Relaxed structures: UCu2Si2

In UCu2Si2, every Cu atom was replaced by Fe or Ag. Each began in the structure of UCu2Si2, and the atoms and the lattice relaxed within its symmetry.

UCu2Si2 (I4/mmm), spin-polarized, relaxed in optB88-vdW (VASP):
{"group": "I4/mmm", "cell": {"a": 3.966, "c": 10.088}, "sites": [["Cu", "4d", 0, 0.5, 0.25], ["Si", "4e", 0, 0, 0.383], ["U", "2a", 0, 0, 0]]}

UCu2Si2 (I4/mmm), spin-polarized, relaxed in HSEsol (our DFT code):
{"group": "I4/mmm", "cell": {"a": 3.957, "c": 10.017}, "sites": [["Cu", "4d", 0, 0.5, 0.25], ["Si", "4e", 0, 0, 0.3812], ["U", "2a", 0, 0, 0]]}

UAg2Si2 (I4/mmm), spin-polarized, relaxed in optB88-vdW (VASP):
{"group": "I4/mmm", "cell": {"a": 4.094, "c": 11.086}, "sites": [["Ag", "4d", 0, 0.5, 0.25], ["Si", "4e", 0, 0, 0.3959], ["U", "2a", 0, 0, 0]]}

UAg2Si2 (I4/mmm), spin-polarized, relaxed in r2SCAN (our DFT code):
{"group": "I4/mmm", "cell": {"a": 4.149, "c": 10.887}, "sites": [["Ag", "4d", 0, 0.5, 0.25], ["Si", "4e", 0, 0, 0.3936], ["U", "2a", 0, 0, 0]]}

UAg2Si2 (I4/mmm), spin-polarized, relaxed in HSEsol (our DFT code):
{"group": "I4/mmm", "cell": {"a": 4.115, "c": 10.8}, "sites": [["Ag", "4d", 0, 0.5, 0.25], ["Si", "4e", 0, 0, 0.3931], ["U", "2a", 0, 0, 0]]}

UAg2Si2 (I4/mmm), spin-polarized, relaxed in HSE06 (our DFT code):
{"group": "I4/mmm", "cell": {"a": 4.163, "c": 10.902}, "sites": [["Ag", "4d", 0, 0.5, 0.25], ["Si", "4e", 0, 0, 0.3936], ["U", "2a", 0, 0, 0]]}
